Relaxed structures: Ti5VGa6

Films of Ti5VGa6 with (001) faces were cut to different thicknesses. Each has the bulk's composition, and bare surfaces. Indices refer to the conventional cell of the ordered crystal (Immm). On the tetragonal axes of the simpler crystal in which Ti and V aren't told apart, (001) is of the type {110}. The in-plane lattice was held at the bulk's, and all atoms relaxed.

Ti5VGa6 (Immm), relaxed in PBEsol:
{"group": "Immm", "cell": {"a": 3.891, "b": 7.835, "c": 11.662}, "sites": [["Ga", "4h", 0, 0.2488, 0.5], ["Ga", "8l", 0, 0.2506, 0.1658], ["Ti", "2a", 0, 0, 0], ["Ti", "4i", 0, 0, 0.3379], ["Ti", "4j", 0, 0.5, 0.3332], ["V", "2d", 0, 0.5, 0]]}

Ti5VGa6 (Immm), relaxed in r2SCAN+D3(BJ)-ATM:
{"group": "Immm", "cell": {"a": 3.899, "b": 7.874, "c": 11.688}, "sites": [["Ga", "4h", 0, 0.2493, 0.5], ["Ga", "8l", 0, 0.2504, 0.1659], ["Ti", "2a", 0, 0, 0], ["Ti", "4i", 0, 0, 0.3383], ["Ti", "4j", 0, 0.5, 0.333], ["V", "2d", 0, 0.5, 0]]}

The (001) surface of Ti5VGa6 (Immm), 5.8 Å film, relaxed in r2SCAN:
12
Lattice="3.9142 0 0 0 7.9042 0 0 0 16.8907" pbc="T T F"
Ga 1.957 1.967 6.471
Ti 0 3.952 6.458
Ga 1.957 5.937 6.471
Ti 0 0 6.595
V 1.957 0 8.445
Ga 0 1.993 8.445
Ti 1.957 3.952 8.445
Ga 0 5.912 8.445
Ti 0 0 10.295
Ga 1.957 1.967 10.42
Ti 0 3.952 10.432
Ga 1.957 5.937 10.42

The (001) surface of Ti5VGa6 (Immm), 5.8 Å film, relaxed in PBEsol:
12
Lattice="3.8909 0 0 0 7.8347 0 0 0 16.8907" pbc="T T F"
Ga 1.945 1.949 6.481
Ti 0 3.917 6.493
Ga 1.945 5.886 6.481
Ti 0 0 6.619
V 1.945 0 8.445
Ga 0 1.972 8.445
Ti 1.945 3.917 8.445
Ga 0 5.863 8.445
Ti 0 0 10.272
Ga 1.945 1.949 10.41
Ti 0 3.917 10.398
Ga 1.945 5.886 10.41

The (001) surface of Ti5VGa6 (Immm), 5.8 Å film, relaxed in r2SCAN+D3(BJ)-ATM:
12
Lattice="3.8986 0 0 0 7.8736 0 0 0 16.8907" pbc="T T F"
Ga 1.949 1.959 6.471
Ti 0 3.937 6.454
Ga 1.949 5.914 6.471
Ti 0 0 6.588
V 1.949 0 8.445
Ga 0 1.983 8.445
Ti 1.949 3.937 8.445
Ga 0 5.89 8.445
Ti 0 0 10.303
Ga 1.949 1.959 10.42
Ti 0 3.937 10.437
Ga 1.949 5.914 10.42

The (001) surface of Ti5VGa6 (Immm), 11.7 Å film, relaxed in r2SCAN:
24
Lattice="3.9142 0 0 0 7.9042 0 0 0 22.7215" pbc="T T F"
Ga 1.957 1.965 6.452
Ti 0 3.952 6.451
Ga 1.957 5.939 6.452
Ti 0 0 6.558
V 1.957 0 8.447
Ga 0 1.979 8.376
Ti 1.957 3.952 8.439
Ga 0 5.925 8.376
Ti 0 0 10.325
Ga 1.957 1.973 10.37
Ti 0 3.952 10.395
Ga 1.957 5.931 10.37
Ti 1.957 0 12.327
Ga 0 1.979 12.352
Ti 1.957 3.952 12.396
Ga 0 5.925 12.352
Ti 0 0 14.283
Ga 1.957 1.973 14.346
V 0 3.952 14.274
Ga 1.957 5.931 14.346
Ti 1.957 3.952 16.163
Ti 1.957 0 16.271
Ga 0 1.987 16.269
Ga 0 5.917 16.269

The (001) surface of Ti5VGa6 (Immm), 11.7 Å film, relaxed in PBEsol:
24
Lattice="3.8909 0 0 0 7.8347 0 0 0 22.7215" pbc="T T F"
Ga 1.945 1.947 6.48
Ti 0 3.917 6.496
Ga 1.945 5.888 6.48
Ti 0 0 6.593
Ga 0 1.958 8.402
Ga 0 5.877 8.402
V 1.945 0 8.472
Ti 1.945 3.917 8.461
Ti 0 0 10.34
Ga 1.945 1.954 10.376
Ti 0 3.917 10.4
Ga 1.945 5.881 10.376
Ti 1.945 0 12.321
Ga 0 1.964 12.346
Ga 0 5.871 12.346
Ti 1.945 3.917 12.381
V 0 3.917 14.249
Ti 0 0 14.26
Ga 1.945 1.96 14.32
Ga 1.945 5.875 14.32
Ti 1.945 3.917 16.129
Ti 1.945 0 16.226
Ga 0 1.971 16.241
Ga 0 5.864 16.241

The (001) surface of Ti5VGa6 (Immm), 11.7 Å film, relaxed in r2SCAN+D3(BJ)-ATM:
24
Lattice="3.8986 0 0 0 7.8736 0 0 0 22.7215" pbc="T T F"
Ga 1.949 1.957 6.465
Ti 0 3.937 6.461
Ga 1.949 5.917 6.465
Ti 0 0 6.566
Ga 0 1.971 8.387
Ti 1.949 3.937 8.448
Ga 0 5.903 8.387
V 1.949 0 8.458
Ti 0 0 10.331
Ga 1.949 1.965 10.374
Ti 0 3.937 10.398
Ga 1.949 5.909 10.374
Ti 1.949 0 12.323
Ga 0 1.972 12.348
Ga 0 5.902 12.348
Ti 1.949 3.937 12.39
Ti 0 0 14.273
Ga 1.949 1.966 14.335
V 0 3.937 14.264
Ga 1.949 5.907 14.335
Ti 1.949 3.937 16.155
Ti 1.949 0 16.261
Ga 0 1.98 16.257
Ga 0 5.894 16.257

The (001) surface of Ti5VGa6 (Immm), 17.5 Å film, relaxed in r2SCAN:
36
Lattice="3.9142 0 0 0 7.9042 0 0 0 28.5523" pbc="T T F"
Ga 1.957 1.965 6.427
Ti 0 3.952 6.42
Ga 1.957 5.939 6.427
Ti 0 0 6.532
Ga 0 1.981 8.35
Ga 0 5.924 8.35
V 1.957 0 8.413
Ti 1.957 3.952 8.41
Ti 0 0 10.296
Ga 1.957 1.973 10.346
Ga 1.957 5.931 10.346
Ti 0 3.952 10.369
Ti 1.957 0 12.311
Ga 0 1.979 12.327
Ga 0 5.925 12.327
Ti 1.957 3.952 12.376
Ti 0 0 14.276
Ga 1.957 1.98 14.276
V 0 3.952 14.276
Ga 1.957 5.924 14.276
Ti 1.957 0 16.242
Ga 0 1.979 16.226
Ti 1.957 3.952 16.176
Ga 0 5.925 16.226
Ga 1.957 1.973 18.207
Ti 0 3.952 18.184
Ga 1.957 5.931 18.207
Ti 0 0 18.256
V 1.957 0 20.14
Ti 1.957 3.952 20.143
Ga 0 1.981 20.203
Ga 0 5.924 20.203
Ti 0 0 22.02
Ga 1.957 1.965 22.125
Ti 0 3.952 22.132
Ga 1.957 5.939 22.125

The (001) surface of Ti5VGa6 (Immm), 17.5 Å film, relaxed in PBEsol:
36
Lattice="3.8909 0 0 0 7.8347 0 0 0 28.5523" pbc="T T F"
Ga 1.945 1.947 6.474
Ti 0 3.917 6.482
Ga 1.945 5.888 6.474
Ti 0 0 6.585
Ga 0 1.959 8.394
Ti 1.945 3.917 8.449
Ga 0 5.875 8.394
V 1.945 0 8.456
Ti 0 0 10.326
Ga 1.945 1.954 10.373
Ti 0 3.917 10.391
Ga 1.945 5.88 10.373
Ti 1.945 0 12.325
Ga 0 1.963 12.341
Ga 0 5.872 12.341
Ti 1.945 3.917 12.381
Ti 0 0 14.276
Ga 1.945 1.967 14.276
V 0 3.917 14.276
Ga 1.945 5.868 14.276
Ti 1.945 0 16.228
Ga 0 1.963 16.211
Ti 1.945 3.917 16.171
Ga 0 5.872 16.211
Ti 0 0 18.226
Ga 1.945 1.954 18.18
Ti 0 3.917 18.161
Ga 1.945 5.88 18.18
V 1.945 0 20.096
Ti 1.945 3.917 20.104
Ga 0 1.959 20.158
Ga 0 5.875 20.158
Ti 0 0 21.968
Ga 1.945 1.947 22.078
Ti 0 3.917 22.07
Ga 1.945 5.888 22.078

The (001) surface of Ti5VGa6 (Immm), 17.5 Å film, relaxed in r2SCAN+D3(BJ)-ATM:
36
Lattice="3.8986 0 0 0 7.8736 0 0 0 28.5523" pbc="T T F"
Ti 0 3.937 6.442
Ga 1.949 1.958 6.451
Ga 1.949 5.916 6.451
Ti 0 0 6.552
V 1.949 0 8.435
Ga 0 1.972 8.373
Ti 1.949 3.937 8.431
Ga 0 5.901 8.373
Ti 0 0 10.314
Ga 1.949 1.965 10.361
Ti 0 3.937 10.384
Ga 1.949 5.909 10.361
Ti 1.949 0 12.319
Ga 0 1.971 12.334
Ga 0 5.902 12.334
Ti 1.949 3.937 12.382
Ti 0 0 14.276
Ga 1.949 1.973 14.276
V 0 3.937 14.276
Ga 1.949 5.901 14.276
Ti 1.949 0 16.233
Ga 0 1.971 16.218
Ti 1.949 3.937 16.17
Ga 0 5.902 16.218
Ti 0 0 18.238
Ga 1.949 1.965 18.191
Ti 0 3.937 18.168
Ga 1.949 5.909 18.191
V 1.949 0 20.117
Ti 1.949 3.937 20.122
Ga 0 1.972 20.18
Ga 0 5.901 20.18
Ti 0 0 22
Ga 1.949 1.958 22.101
Ti 0 3.937 22.111
Ga 1.949 5.916 22.101
